Crystal record: K2TiF4Cl2 (C2/m)

This crystal was modelled from Rb2TiF4Cl2 (C2/m) by replacing Rb by K.

Our DFT code relaxed the cell in HSE06, with our DFT code's soft PAW datasets, plane waves to 420 eV, Gaussian smearing of 0.02 eV. A copy was also relaxed with r2SCAN (our DFT code), the machine-learned potential SevenNet-0+D3(BJ) and mBEEF (VASP).

Computing times, on virtual CPUs of a shared AMD EPYC server
Method | k-points | One run
HSE06 (our DFT code) | 5×5×5 | 59 s on 2 CPUs
r2SCAN (our DFT code) | 5×5×5 | 42 s on 1 CPU
mBEEF (VASP) | 5×5×5 | not given
PBE0 (our DFT code) | 3×3×3 | 35 s on 1 CPU
HSE06+BSE (VASP) | 4×4×5 | not given
SevenNet-0+D3(BJ) | n/a | under 1 s on 1 CPU
One run is the wall time to compute the 9-atom cell from scratch, at fixed geometry with those k-points, plus any analysis of its bands, orbitals and charges, which differs between methods. Semilocal runs correct the energies, forces and stresses of PBE0 (our DFT code) for a coarse k-mesh, and a single run's time leaves them out. The time of a method with +BSE in its name includes its semilocal bands and screening, but not the run whose gap it borrows.

mBEEF is a meta-GGA that was fitted to molecules, solids and adsorption together. mBEEF typically makes a semiconductor's gap 0.5 eV too narrow.

The crystal is monoclinic (C2/m). Its primitive cell in POSCAR format:
K2TiF4Cl2
1.0
6.0969 -2.951 0.0041
6.0969 2.951 0.0041
-0.2684 0 5.0695
F Cl Ti K
4 2 1 2
Direct
0.8171 0.2673 0.2359
0.1829 0.7327 0.7641
0.7327 0.1829 0.7641
0.2673 0.8171 0.2359
0.1821 0.1821 0.8361
0.8179 0.8179 0.1639
0 0 0
0.3638 0.3638 0.362
0.6362 0.6362 0.638

K has 4 F at 2.80 to 2.81 Å; Ti has 2 Cl at 2.41 and 4 F at 1.84 Å.

At 0 K, HSE06 finds no imaginary vibration at the zone centre.

Band gap (eV): HSE06 gives 4.93, r2SCAN gives 3.65, mBEEF gives 3.78
Formation energy (eV/atom): HSE06 gives −2.910, r2SCAN gives −3.035, SevenNet-0+D3(BJ) gives −2.838, mBEEF gives −3.019
Volume per atom (Å³): HSE06 gives 20.27, r2SCAN gives 19.22, SevenNet-0+D3(BJ) gives 19.18, mBEEF gives 19.76
Bulk modulus (GPa): SevenNet-0+D3(BJ) gives 22
Shear modulus (GPa): SevenNet-0+D3(BJ) gives 10
Debye temperature from elasticity (K): SevenNet-0+D3(BJ) gives 241

In HSE06 the gap is indirect. Local-orbital LDA in the program CP2K disagrees on the volume per atom, giving 17.24 Å³. Excitons were added by the Bethe-Salpeter equation (HSE06+BSE, in VASP), on PBEsol bands moved rigidly to the gap of HSE06. In tests, such excitons' binding energies lay up to 35% above those of published calculations. The ions are held still. In a polar crystal their screening weakens the real binding, at times severalfold if it is well under 1 eV. HSE06's gap is often 1 to 3 eV too narrow in a wide-gap crystal, and about 1 eV in a thin film, which puts the excitons too low by as much, and an index up to 15% too high. In HSE06+BSE, the lowest direct exciton's binding energy is 2.58 eV and the lowest bright exciton's energy is 2.83 eV. The binding energy counts from the smallest direct gap, and that exciton is dark or weak.